Relaxed structures: WGe

Films of WGe with (001) faces were cut to different thicknesses. Each has the bulk's composition, and bare surfaces. The in-plane lattice was held at the bulk's, and all atoms relaxed.

The (001) surface of WGe (P213), 5.0 Å film, relaxed in PBE:
8
Lattice="5.004 0 0 0 5.004 0 0 0 16.6371" pbc="T T F"
Ge 3.098 0.51 6.707
Ge 0.578 1.993 6.67
W 3.102 3.001 7.357
W 0.619 4.504 7.405
W 4.385 2.002 9.232
W 1.902 0.499 9.281
Ge 1.906 3.012 9.93
Ge 4.426 4.495 9.967

The (001) surface of WGe (P213), 5.0 Å film, relaxed in r2SCAN:
8
Lattice="4.9707 0 0 0 4.9707 0 0 0 16.6371" pbc="T T F"
Ge 0.444 2.017 6.583
Ge 3.087 0.476 6.815
W 2.975 2.947 7.246
W 0.631 4.501 7.529
W 4.34 2.016 9.108
W 1.996 0.461 9.391
Ge 1.884 2.962 9.822
Ge 4.527 4.502 10.054

The (001) surface of WGe (P213), 7.5 Å film, relaxed in PBE:
12
Lattice="5.004 0 0 0 5.004 0 0 0 19.1391" pbc="T T F"
Ge 0.78 2.243 6.285
W 3.386 2.966 6.8
Ge 2.814 0.405 7.314
W 0.38 4.581 7.73
W 4.346 1.884 8.867
Ge 1.856 2.993 9.049
Ge 4.358 4.513 10.09
W 1.844 0.618 10.272
W 2.882 2.925 11.409
Ge 0.312 2.097 11.825
W 0.884 4.54 12.339
Ge 3.282 0.259 12.854

The (001) surface of WGe (P213), 7.5 Å film, relaxed in r2SCAN:
12
Lattice="4.9707 0 0 0 4.9707 0 0 0 19.1391" pbc="T T F"
Ge 0.78 2.246 6.305
W 3.364 2.942 6.81
Ge 2.791 0.399 7.335
W 0.378 4.553 7.747
W 4.314 1.871 8.87
Ge 1.847 2.972 9.049
Ge 4.333 4.484 10.091
W 1.828 0.614 10.269
W 2.863 2.903 11.392
Ge 0.306 2.087 11.804
W 0.878 4.514 12.329
Ge 3.265 0.24 12.834

The (001) surface of WGe (P213), 10.0 Å film, relaxed in PBE:
16
Lattice="5.004 0 0 0 5.004 0 0 0 21.6411" pbc="T T F"
Ge 0.914 2.27 6.244
W 3.518 2.923 6.76
Ge 2.873 0.38 7.311
W 0.442 4.558 7.77
W 4.379 1.843 8.885
Ge 1.982 2.981 9.039
W 2.028 0.571 10.115
Ge 4.526 4.492 10.137
Ge 0.478 1.99 11.504
W 2.976 3.073 11.526
Ge 3.022 0.479 12.602
W 0.625 4.345 12.756
W 4.562 2.056 13.871
Ge 2.131 2.882 14.33
W 1.486 0.421 14.881
Ge 4.09 4.772 15.397

The (001) surface of WGe (P213), 10.0 Å film, relaxed in r2SCAN:
16
Lattice="4.9707 0 0 0 4.9707 0 0 0 21.6411" pbc="T T F"
Ge 0.913 2.273 6.275
W 3.495 2.895 6.779
Ge 2.854 0.373 7.334
W 0.445 4.532 7.804
W 4.345 1.827 8.896
Ge 1.972 2.955 9.051
W 2.009 0.564 10.118
Ge 4.493 4.463 10.147
Ge 0.477 1.978 11.494
W 2.962 3.049 11.523
Ge 2.998 0.47 12.59
W 0.626 4.313 12.745
W 4.526 2.046 13.837
Ge 2.117 2.858 14.307
W 1.475 0.409 14.862
Ge 4.058 4.759 15.366

The (001) surface of WGe (P213), 12.5 Å film, relaxed in PBE:
20
Lattice="5.004 0 0 0 5.004 0 0 0 24.1431" pbc="T T F"
Ge 0.826 2.282 6.279
W 3.431 2.989 6.789
Ge 2.836 0.443 7.298
W 0.409 4.607 7.758
W 4.341 1.904 8.874
Ge 1.92 3.023 9.067
W 1.941 0.613 10.147
Ge 4.445 4.55 10.11
W 3.012 3.048 11.518
Ge 0.411 2.023 11.554
Ge 2.913 0.479 12.589
W 0.51 4.458 12.625
W 4.443 1.889 13.996
Ge 1.943 2.956 14.033
Ge 4.422 4.483 15.076
W 1.839 0.598 15.269
W 2.911 2.899 16.385
Ge 0.334 2.059 16.845
W 0.929 4.517 17.354
Ge 3.328 0.22 17.864

The (001) surface of WGe (P213), 12.5 Å film, relaxed in r2SCAN:
20
Lattice="4.9707 0 0 0 4.9707 0 0 0 24.1431" pbc="T T F"
Ge 0.826 2.29 6.314
W 3.41 2.959 6.814
Ge 2.815 0.436 7.329
W 0.411 4.583 7.799
W 4.307 1.89 8.891
Ge 1.91 2.998 9.085
Ge 4.411 4.521 10.127
W 1.922 0.609 10.156
W 2.996 3.03 11.521
Ge 0.407 2.008 11.56
Ge 2.893 0.477 12.583
W 0.51 4.426 12.622
W 4.408 1.877 13.987
Ge 1.926 2.935 14.016
Ge 4.395 4.458 15.058
W 1.822 0.595 15.252
W 2.896 2.873 16.344
Ge 0.329 2.05 16.814
W 0.925 4.497 17.329
Ge 3.311 0.195 17.829
